Relaxed structures: CdSn2Se2Te

Biaxial strain was applied to CdSn2Se2Te in the (0001) plane. Positive strain is tensile. The atoms and the rest of the lattice relaxed, so that the only stress is the imposed one.

CdSn2Se2Te (P3m1), relaxed in r2SCAN-L (VASP):
{"group": "P3m1", "cell": {"a": 4.292, "c": 10.536}, "sites": [["Cd", "1b", "1/3", "2/3", 0.0257], ["Se", "1b", "1/3", "2/3", 0.4851], ["Se", "1c", "2/3", "1/3", 0.1506], ["Sn", "1a", 0, 0, 0.3348], ["Sn", "1c", "2/3", "1/3", 0.6647], ["Te", "1a", 0, 0, 0.8391]]}

CdSn2Se2Te (P3m1), relaxed in HSE06 (our DFT code):
{"group": "P3m1", "cell": {"a": 4.28, "c": 10.465}, "sites": [["Cd", "1b", "1/3", "2/3", 0.0257], ["Se", "1b", "1/3", "2/3", 0.4859], ["Se", "1c", "2/3", "1/3", 0.1507], ["Sn", "1a", 0, 0, 0.3346], ["Sn", "1c", "2/3", "1/3", 0.664], ["Te", "1a", 0, 0, 0.8391]]}

CdSn2Se2Te (P3m1), relaxed in HISS+SOC (our DFT code):
{"group": "P3m1", "cell": {"a": 4.263, "c": 10.874}, "sites": [["Cd", "1b", "1/3", "2/3", 0.0417], ["Se", "1b", "1/3", "2/3", 0.4763], ["Se", "1c", "2/3", "1/3", 0.1375], ["Sn", "1a", 0, 0, 0.3428], ["Sn", "1c", "2/3", "1/3", 0.6723], ["Te", "1a", 0, 0, 0.8293]]}

CdSn2Se2Te (P3m1), -3% biaxial strain in the (0001) plane, relaxed in r2SCAN (our DFT code):
{"group": "P3m1", "cell": {"a": 4.159, "c": 10.801}, "sites": [["Cd", "1b", "1/3", "2/3", 0.0236], ["Se", "1b", "1/3", "2/3", 0.4862], ["Se", "1c", "2/3", "1/3", 0.1522], ["Sn", "1a", 0, 0, 0.3332], ["Sn", "1c", "2/3", "1/3", 0.6647], ["Te", "1a", 0, 0, 0.8401]]}

CdSn2Se2Te (P3m1), -3% biaxial strain in the (0001) plane, relaxed in PBEsol (our DFT code):
{"group": "P3m1", "cell": {"a": 4.12, "c": 10.587}, "sites": [["Cd", "1b", "1/3", "2/3", 0.0178], ["Se", "1b", "1/3", "2/3", 0.4907], ["Se", "1c", "2/3", "1/3", 0.157], ["Sn", "1a", 0, 0, 0.3292], ["Sn", "1c", "2/3", "1/3", 0.6609], ["Te", "1a", 0, 0, 0.8445]]}

CdSn2Se2Te (P3m1), -3% biaxial strain in the (0001) plane, relaxed in r2SCAN-L (VASP):
{"group": "P3m1", "cell": {"a": 4.165, "c": 10.983}, "sites": [["Cd", "1b", "1/3", "2/3", 0.0277], ["Se", "1b", "1/3", "2/3", 0.4826], ["Se", "1c", "2/3", "1/3", 0.148], ["Sn", "1a", 0, 0, 0.3358], ["Sn", "1c", "2/3", "1/3", 0.6681], ["Te", "1a", 0, 0, 0.8378]]}

CdSn2Se2Te (P3m1), -3% biaxial strain in the (0001) plane, relaxed in HSE06 (our DFT code):
{"group": "P3m1", "cell": {"a": 4.151, "c": 10.878}, "sites": [["Cd", "1b", "1/3", "2/3", 0.0276], ["Se", "1b", "1/3", "2/3", 0.4839], ["Se", "1c", "2/3", "1/3", 0.1484], ["Sn", "1a", 0, 0, 0.3355], ["Sn", "1c", "2/3", "1/3", 0.6668], ["Te", "1a", 0, 0, 0.8378]]}

CdSn2Se2Te (P3m1), -3% biaxial strain in the (0001) plane, relaxed in HISS+SOC (our DFT code):
{"group": "P3m1", "cell": {"a": 4.136, "c": 11.255}, "sites": [["Cd", "1b", "1/3", "2/3", 0.0388], ["Se", "1b", "1/3", "2/3", 0.4765], ["Se", "1c", "2/3", "1/3", 0.1381], ["Sn", "1a", 0, 0, 0.342], ["Sn", "1c", "2/3", "1/3", 0.6739], ["Te", "1a", 0, 0, 0.8307]]}

CdSn2Se2Te (P3m1), -1.5% biaxial strain in the (0001) plane, relaxed in r2SCAN (our DFT code):
{"group": "P3m1", "cell": {"a": 4.223, "c": 10.598}, "sites": [["Cd", "1b", "1/3", "2/3", 0.0225], ["Se", "1b", "1/3", "2/3", 0.4873], ["Se", "1c", "2/3", "1/3", 0.1535], ["Sn", "1a", 0, 0, 0.3327], ["Sn", "1c", "2/3", "1/3", 0.6631], ["Te", "1a", 0, 0, 0.8408]]}

CdSn2Se2Te (P3m1), -1.5% biaxial strain in the (0001) plane, relaxed in PBEsol (our DFT code):
{"group": "P3m1", "cell": {"a": 4.183, "c": 10.39}, "sites": [["Cd", "1b", "1/3", "2/3", 0.0172], ["Se", "1b", "1/3", "2/3", 0.4914], ["Se", "1c", "2/3", "1/3", 0.1577], ["Sn", "1a", 0, 0, 0.329], ["Sn", "1c", "2/3", "1/3", 0.6596], ["Te", "1a", 0, 0, 0.845]]}

CdSn2Se2Te (P3m1), -1.5% biaxial strain in the (0001) plane, relaxed in r2SCAN-L (VASP):
{"group": "P3m1", "cell": {"a": 4.229, "c": 10.715}, "sites": [["Cd", "1b", "1/3", "2/3", 0.0259], ["Se", "1b", "1/3", "2/3", 0.4846], ["Se", "1c", "2/3", "1/3", 0.1501], ["Sn", "1a", 0, 0, 0.3348], ["Sn", "1c", "2/3", "1/3", 0.6656], ["Te", "1a", 0, 0, 0.8389]]}

CdSn2Se2Te (P3m1), -1.5% biaxial strain in the (0001) plane, relaxed in HSE06 (our DFT code):
{"group": "P3m1", "cell": {"a": 4.216, "c": 10.665}, "sites": [["Cd", "1b", "1/3", "2/3", 0.0268], ["Se", "1b", "1/3", "2/3", 0.4849], ["Se", "1c", "2/3", "1/3", 0.1494], ["Sn", "1a", 0, 0, 0.3351], ["Sn", "1c", "2/3", "1/3", 0.6654], ["Te", "1a", 0, 0, 0.8383]]}

CdSn2Se2Te (P3m1), -1.5% biaxial strain in the (0001) plane, relaxed in HISS+SOC (our DFT code):
{"group": "P3m1", "cell": {"a": 4.2, "c": 11.052}, "sites": [["Cd", "1b", "1/3", "2/3", 0.0401], ["Se", "1b", "1/3", "2/3", 0.4766], ["Se", "1c", "2/3", "1/3", 0.138], ["Sn", "1a", 0, 0, 0.3423], ["Sn", "1c", "2/3", "1/3", 0.6729], ["Te", "1a", 0, 0, 0.8302]]}

CdSn2Se2Te (P3m1), +1.5% biaxial strain in the (0001) plane, relaxed in r2SCAN (our DFT code):
{"group": "P3m1", "cell": {"a": 4.352, "c": 10.202}, "sites": [["Cd", "1b", "1/3", "2/3", 0.0183], ["Se", "1b", "1/3", "2/3", 0.4908], ["Se", "1c", "2/3", "1/3", 0.1575], ["Sn", "1a", 0, 0, 0.3308], ["Sn", "1c", "2/3", "1/3", 0.6593], ["Te", "1a", 0, 0, 0.8434]]}

CdSn2Se2Te (P3m1), +1.5% biaxial strain in the (0001) plane, relaxed in PBEsol (our DFT code):
{"group": "P3m1", "cell": {"a": 4.311, "c": 9.995}, "sites": [["Cd", "1b", "1/3", "2/3", 0.0158], ["Se", "1b", "1/3", "2/3", 0.493], ["Se", "1c", "2/3", "1/3", 0.1593], ["Sn", "1a", 0, 0, 0.3288], ["Sn", "1c", "2/3", "1/3", 0.657], ["Te", "1a", 0, 0, 0.8461]]}

CdSn2Se2Te (P3m1), +1.5% biaxial strain in the (0001) plane, relaxed in r2SCAN-L (VASP):
{"group": "P3m1", "cell": {"a": 4.358, "c": 10.271}, "sites": [["Cd", "1b", "1/3", "2/3", 0.0209], ["Se", "1b", "1/3", "2/3", 0.4887], ["Se", "1c", "2/3", "1/3", 0.1549], ["Sn", "1a", 0, 0, 0.3325], ["Sn", "1c", "2/3", "1/3", 0.6612], ["Te", "1a", 0, 0, 0.8418]]}

CdSn2Se2Te (P3m1), +1.5% biaxial strain in the (0001) plane, relaxed in HSE06 (our DFT code):
{"group": "P3m1", "cell": {"a": 4.344, "c": 10.225}, "sites": [["Cd", "1b", "1/3", "2/3", 0.0211], ["Se", "1b", "1/3", "2/3", 0.4891], ["Se", "1c", "2/3", "1/3", 0.1547], ["Sn", "1a", 0, 0, 0.3324], ["Sn", "1c", "2/3", "1/3", 0.6609], ["Te", "1a", 0, 0, 0.8418]]}

CdSn2Se2Te (P3m1), +1.5% biaxial strain in the (0001) plane, relaxed in HISS+SOC (our DFT code):
{"group": "P3m1", "cell": {"a": 4.327, "c": 10.683}, "sites": [["Cd", "1b", "1/3", "2/3", 0.0429], ["Se", "1b", "1/3", "2/3", 0.4761], ["Se", "1c", "2/3", "1/3", 0.1373], ["Sn", "1a", 0, 0, 0.3432], ["Sn", "1c", "2/3", "1/3", 0.6716], ["Te", "1a", 0, 0, 0.8289]]}

CdSn2Se2Te (P3m1), +3% biaxial strain in the (0001) plane, relaxed in r2SCAN (our DFT code):
{"group": "P3m1", "cell": {"a": 4.416, "c": 10.019}, "sites": [["Cd", "1b", "1/3", "2/3", 0.015], ["Se", "1b", "1/3", "2/3", 0.4931], ["Se", "1c", "2/3", "1/3", 0.1603], ["Sn", "1a", 0, 0, 0.3292], ["Sn", "1c", "2/3", "1/3", 0.6571], ["Te", "1a", 0, 0, 0.8453]]}

CdSn2Se2Te (P3m1), +3% biaxial strain in the (0001) plane, relaxed in PBEsol (our DFT code):
{"group": "P3m1", "cell": {"a": 4.374, "c": 9.802}, "sites": [["Cd", "1b", "1/3", "2/3", 0.0148], ["Se", "1b", "1/3", "2/3", 0.4938], ["Se", "1c", "2/3", "1/3", 0.1602], ["Sn", "1a", 0, 0, 0.3286], ["Sn", "1c", "2/3", "1/3", 0.6558], ["Te", "1a", 0, 0, 0.8468]]}

CdSn2Se2Te (P3m1), +3% biaxial strain in the (0001) plane, relaxed in r2SCAN-L (VASP):
{"group": "P3m1", "cell": {"a": 4.422, "c": 10.077}, "sites": [["Cd", "1b", "1/3", "2/3", 0.0158], ["Se", "1b", "1/3", "2/3", 0.4924], ["Se", "1c", "2/3", "1/3", 0.1592], ["Sn", "1a", 0, 0, 0.3299], ["Sn", "1c", "2/3", "1/3", 0.6579], ["Te", "1a", 0, 0, 0.8447]]}

CdSn2Se2Te (P3m1), +3% biaxial strain in the (0001) plane, relaxed in HSE06 (our DFT code):
{"group": "P3m1", "cell": {"a": 4.408, "c": 10.024}, "sites": [["Cd", "1b", "1/3", "2/3", 0.0151], ["Se", "1b", "1/3", "2/3", 0.4931], ["Se", "1c", "2/3", "1/3", 0.1594], ["Sn", "1a", 0, 0, 0.3295], ["Sn", "1c", "2/3", "1/3", 0.6574], ["Te", "1a", 0, 0, 0.8453]]}

CdSn2Se2Te (P3m1), +3% biaxial strain in the (0001) plane, relaxed in HISS+SOC (our DFT code):
{"group": "P3m1", "cell": {"a": 4.391, "c": 10.491}, "sites": [["Cd", "1b", "1/3", "2/3", 0.0441], ["Se", "1b", "1/3", "2/3", 0.4758], ["Se", "1c", "2/3", "1/3", 0.1374], ["Sn", "1a", 0, 0, 0.3435], ["Sn", "1c", "2/3", "1/3", 0.6708], ["Te", "1a", 0, 0, 0.8285]]}

CdSn2Se2Te (P3m1), +3% biaxial strain in the (0001) plane, other dimensions held, relaxed in r2SCAN (our DFT code):
{"group": "P3m1", "cell": {"a": 4.416, "c": 10.395}, "sites": [["Cd", "1b", "1/3", "2/3", 0.0335], ["Se", "1b", "1/3", "2/3", 0.4806], ["Se", "1c", "2/3", "1/3", 0.1451], ["Sn", "1a", 0, 0, 0.3389], ["Sn", "1c", "2/3", "1/3", 0.6672], ["Te", "1a", 0, 0, 0.8347]]}

CdSn2Se2Te (P3m1), +3% biaxial strain in the (0001) plane, other dimensions held, relaxed in PBEsol (our DFT code):
{"group": "P3m1", "cell": {"a": 4.374, "c": 10.19}, "sites": [["Cd", "1b", "1/3", "2/3", 0.0154], ["Se", "1b", "1/3", "2/3", 0.4931], ["Se", "1c", "2/3", "1/3", 0.1588], ["Sn", "1a", 0, 0, 0.3289], ["Sn", "1c", "2/3", "1/3", 0.6576], ["Te", "1a", 0, 0, 0.8462]]}

CdSn2Se2Te (P3m1), +3% biaxial strain in the (0001) plane, other dimensions held, relaxed in r2SCAN-L (VASP):
{"group": "P3m1", "cell": {"a": 4.422, "c": 10.54}, "sites": [["Cd", "1b", "1/3", "2/3", 0.0375], ["Se", "1b", "1/3", "2/3", 0.4777], ["Se", "1c", "2/3", "1/3", 0.1411], ["Sn", "1a", 0, 0, 0.3412], ["Sn", "1c", "2/3", "1/3", 0.6702], ["Te", "1a", 0, 0, 0.8323]]}

CdSn2Se2Te (P3m1), +3% biaxial strain in the (0001) plane, other dimensions held, relaxed in HSE06 (our DFT code):
{"group": "P3m1", "cell": {"a": 4.408, "c": 10.464}, "sites": [["Cd", "1b", "1/3", "2/3", 0.0375], ["Se", "1b", "1/3", "2/3", 0.479], ["Se", "1c", "2/3", "1/3", 0.1417], ["Sn", "1a", 0, 0, 0.3409], ["Sn", "1c", "2/3", "1/3", 0.6688], ["Te", "1a", 0, 0, 0.8321]]}

CdSn2Se2Te (P3m1), +3% biaxial strain in the (0001) plane, other dimensions held, relaxed in HISS+SOC (our DFT code):
{"group": "P3m1", "cell": {"a": 4.391, "c": 10.873}, "sites": [["Cd", "1b", "1/3", "2/3", 0.0514], ["Se", "1b", "1/3", "2/3", 0.4719], ["Se", "1c", "2/3", "1/3", 0.1318], ["Sn", "1a", 0, 0, 0.3469], ["Sn", "1c", "2/3", "1/3", 0.6744], ["Te", "1a", 0, 0, 0.8237]]}
